Relaxed structures: Hg3Zn2Se5

One point defect at a time was put into Hg3Zn2Se5: Hg-on-Se antisite (site 4 of 5); Hg vacancy (site 1 of 3). The perfect cell has 30 atoms. Its lattice was held, and the atoms relaxed.

Hg3Zn2Se5 (Cm), relaxed in r2SCAN:
{"group": "Cm", "cell": {"a": 7.287, "b": 4.207, "c": 17.589, "beta": 97.94}, "sites": [["Hg", "2a", 0.1033, 0.5, 0.8096], ["Hg", "2a", 0.1992, 0, 0.5973], ["Hg", "2a", 0.295, 0.5, 0.3847], ["Se", "2a", 0.0529, 0.5, 0.6583], ["Se", "2a", 0.1488, 0, 0.4461], ["Se", "2a", 0.2442, 0.5, 0.2326], ["Se", "2a", 0.3499, 0, 0.0507], ["Se", "2a", 0.4566, 0.5, 0.8696], ["Zn", "2a", 0.003, 0, 0.0098], ["Zn", "2a", 0.3971, 0, 0.1915]]}

Hg3Zn2Se5 (Cm), relaxed in PBEsol:
{"group": "Cm", "cell": {"a": 7.244, "b": 4.182, "c": 17.432, "beta": 97.96}, "sites": [["Hg", "2a", 0.1033, 0.5, 0.8096], ["Hg", "2a", 0.1992, 0, 0.5976], ["Hg", "2a", 0.2951, 0.5, 0.3851], ["Se", "2a", 0.0527, 0.5, 0.6579], ["Se", "2a", 0.1488, 0, 0.4461], ["Se", "2a", 0.2442, 0.5, 0.2328], ["Se", "2a", 0.3498, 0, 0.0503], ["Se", "2a", 0.4564, 0.5, 0.8689], ["Zn", "2a", 0.003, 0, 0.0098], ["Zn", "2a", 0.3973, 0, 0.1919]]}

Hg3Zn2Se5 (Cm), relaxed in r2SCAN+D3(BJ)-ATM:
{"group": "Cm", "cell": {"a": 7.253, "b": 4.187, "c": 17.532, "beta": 97.93}, "sites": [["Hg", "2a", 0.2051, 0, 0.6157], ["Hg", "2a", 0.3009, 0.5, 0.4029], ["Hg", "2a", 0.3967, 0, 0.1905], ["Se", "2a", 0.0433, 0, 0.1301], ["Se", "2a", 0.15, 0.5, 0.9493], ["Se", "2a", 0.2559, 0, 0.7676], ["Se", "2a", 0.3511, 0.5, 0.5539], ["Se", "2a", 0.4471, 0, 0.3415], ["Zn", "2a", 0.1029, 0.5, 0.8085], ["Zn", "2a", 0.4969, 0.5, 0.99]]}

A neutral Hg-on-Se antisite (site 4 of 5) in Hg3Zn2Se5 (Cm), 30-atom cell, relaxed in r2SCAN:
30
Lattice="6.3109 -3.6436 0 6.3109 3.6436 0 -2.1036 1.2145 17.4207" pbc="T T T"
Se 8.252 0.094 2.155
Se 4.315 -0.097 2.28
Se 0.138 -0.044 2.28
Hg 4.138 2.469 2.649
Hg 6.397 -1.383 3.53
Hg 2.293 -1.205 3.53
Hg 9.595 -0.681 5.313
Se 6.364 -0.94 6.089
Se 8.204 2.246 6.089
Hg 4.188 -1.908 7.236
Hg 1.642 0.971 7.236
Hg 5.095 1.917 7.269
Se 6.594 1.051 9.544
Se 10.784 1.045 9.733
Se 2.384 1.07 9.733
Hg 4.622 -0.151 10.75
Hg 6.649 3.36 10.75
Hg 8.59 -0.101 10.752
Se 4.291 -0.047 13.377
Se 8.498 -0.048 13.395
Se 6.393 3.594 13.377
Zn 6.393 -1.261 14.077
Zn 4.279 2.388 14.062
Zn 8.496 2.381 14.077
Se 6.377 -1.241 16.532
Se 4.218 2.423 16.508
Se 8.471 2.386 16.532
Zn 2.145 1.149 17.244
Zn -2.026 1.212 17.244
Zn 6.308 1.216 17.161

A neutral Hg-on-Se antisite (site 4 of 5) in Hg3Zn2Se5 (Cm), 30-atom cell, relaxed in PBEsol:
30
Lattice="6.2737 -3.6221 0 6.2737 3.6221 0 -2.0912 1.2074 17.2643" pbc="T T T"
Se 8.246 0.069 2.16
Se 4.292 -0.105 2.295
Se 0.145 -0.042 2.295
Hg 4.15 2.433 2.718
Hg 6.371 -1.338 3.481
Hg 2.253 -1.226 3.481
Hg 9.481 -0.644 5.347
Se 6.463 -0.985 6.046
Se 8.266 2.14 6.046
Hg 5.289 1.776 6.866
Hg 4.364 -2.036 7.165
Hg 1.854 0.86 7.165
Se 6.424 1.121 9.383
Se 2.235 1.148 9.705
Se 10.58 1.113 9.705
Hg 4.451 -0.024 10.622
Hg 6.428 3.402 10.622
Hg 8.376 -0.006 10.668
Se 4.259 -0.038 13.254
Se 8.429 -0.037 13.286
Se 6.345 3.575 13.254
Zn 4.249 2.376 13.939
Zn 6.338 -1.255 13.951
Zn 2.164 -1.239 13.951
Se 6.34 -1.243 16.4
Se 4.204 2.403 16.381
Se 8.429 2.376 16.4
Zn 6.293 1.196 17.01
Zn 2.141 1.149 17.107
Zn -2.016 1.193 17.107

A neutral Hg-on-Se antisite (site 4 of 5) in Hg3Zn2Se5 (Cm), 30-atom cell, relaxed in r2SCAN+D3(BJ)-ATM:
30
Lattice="6.2812 -3.6264 0 6.2812 3.6264 0 -2.0937 1.2088 17.3648" pbc="T T T"
Se 8.197 0.103 2.142
Se 4.291 -0.099 2.273
Se 0.138 -0.04 2.273
Hg 4.11 2.462 2.641
Hg 6.366 -1.378 3.536
Hg 2.283 -1.197 3.536
Hg 9.544 -0.675 5.286
Se 6.306 -0.902 6.08
Se 8.122 2.243 6.08
Hg 4.13 -1.896 7.216
Hg 1.613 0.998 7.216
Hg 5.011 1.942 7.302
Se 6.606 1.021 9.48
Se 2.411 1.041 9.695
Se 10.772 1.018 9.695
Hg 4.656 -0.172 10.717
Hg 8.589 -0.124 10.715
Hg 6.665 3.307 10.717
Se 4.27 -0.044 13.327
Se 8.455 -0.046 13.347
Se 6.36 3.577 13.327
Zn 6.361 -1.254 14.026
Zn 4.256 2.378 14.012
Zn 8.454 2.371 14.026
Se 6.343 -1.233 16.474
Se 4.191 2.415 16.451
Se 8.427 2.376 16.474
Zn 6.274 1.213 17.1
Zn 2.129 1.145 17.189
Zn -2.02 1.21 17.189

A neutral Hg vacancy (site 1 of 3) in Hg3Zn2Se5 (Cm), 30-atom cell, relaxed in r2SCAN:
29
Lattice="6.3109 -3.6436 0 6.3109 3.6436 0 -2.1036 1.2145 17.4207" pbc="T T T"
Se 0 0 2.287
Se 4.204 0.002 2.273
Se 8.411 0.002 2.273
Hg 2.11 -1.218 3.386
Hg 6.307 -1.204 3.379
Hg 4.196 2.427 3.379
Se 2.092 -1.208 6.022
Se 6.318 -1.244 6.017
Se 4.237 2.438 6.017
Hg 4.15 -2.396 7.224
Hg 6.317 1.13 7.22
Hg 2.18 1.251 7.22
Se 4.446 -2.567 9.779
Se 1.877 1.078 9.775
Se 6.316 1.479 9.775
Hg 4.214 -0.002 10.499
Hg 8.42 -0.005 10.499
Se -0.007 0.004 13.24
Se 4.199 0.005 13.282
Se 8.407 0.004 13.282
Zn 6.303 -1.268 13.958
Zn 2.048 -1.182 13.958
Zn 4.25 2.463 13.958
Se 2.103 -1.214 16.491
Se 6.306 -1.211 16.491
Se 4.202 2.431 16.491
Zn 4.207 -2.429 17.217
Zn 2.098 1.215 17.204
Zn 6.308 1.22 17.204

A neutral Hg vacancy (site 1 of 3) in Hg3Zn2Se5 (Cm), 30-atom cell, relaxed in PBEsol:
29
Lattice="6.2737 -3.6221 0 6.2737 3.6221 0 -2.0912 1.2074 17.2643" pbc="T T T"
Se 0 0 2.281
Se 4.18 0.002 2.267
Se 8.362 0.001 2.267
Hg 2.097 -1.211 3.359
Hg 6.271 -1.199 3.356
Hg 4.174 2.413 3.356
Se 2.087 -1.205 5.981
Se 6.28 -1.227 5.979
Se 4.203 2.42 5.979
Hg 4.142 -2.392 7.157
Hg 6.28 1.146 7.152
Hg 2.147 1.233 7.152
Se 4.436 -2.561 9.705
Se 1.847 1.062 9.699
Se 6.277 1.492 9.699
Hg 4.188 -0.001 10.389
Hg 8.369 -0.005 10.389
Se -0.007 0.004 13.08
Se 4.175 0.004 13.152
Se 8.357 0.005 13.152
Zn 6.266 -1.263 13.821
Zn 2.033 -1.174 13.821
Zn 4.227 2.449 13.821
Se 2.09 -1.207 16.34
Se 6.27 -1.206 16.341
Se 4.179 2.417 16.341
Zn 4.182 -2.415 17.063
Zn 2.087 1.208 17.052
Zn 6.272 1.211 17.052

A neutral Hg vacancy (site 1 of 3) in Hg3Zn2Se5 (Cm), 30-atom cell, relaxed in r2SCAN+D3(BJ)-ATM:
29
Lattice="6.2812 -3.6264 0 6.2812 3.6264 0 -2.0937 1.2088 17.3648" pbc="T T T"
Se -0.001 0.001 2.275
Se 4.184 0.002 2.259
Se 8.372 0.002 2.259
Hg 2.1 -1.212 3.382
Hg 6.277 -1.197 3.376
Hg 4.175 2.416 3.376
Se 2.082 -1.202 6.006
Se 6.288 -1.237 6.002
Se 4.215 2.426 6.002
Hg 4.13 -2.384 7.216
Hg 6.286 1.126 7.212
Hg 2.168 1.246 7.212
Se 4.444 -2.565 9.763
Se 1.848 1.062 9.759
Se 6.286 1.496 9.759
Hg 4.194 -0.001 10.468
Hg 8.379 -0.005 10.468
Se -0.006 0.003 13.166
Se 4.181 0.004 13.238
Se 8.368 0.004 13.238
Zn 6.274 -1.267 13.904
Zn 2.035 -1.175 13.904
Zn 4.235 2.453 13.904
Se 2.093 -1.208 16.43
Se 6.277 -1.207 16.431
Se 4.184 2.42 16.431
Zn 2.089 1.209 17.139
Zn 6.279 1.213 17.139
Zn 4.187 -2.418 17.153
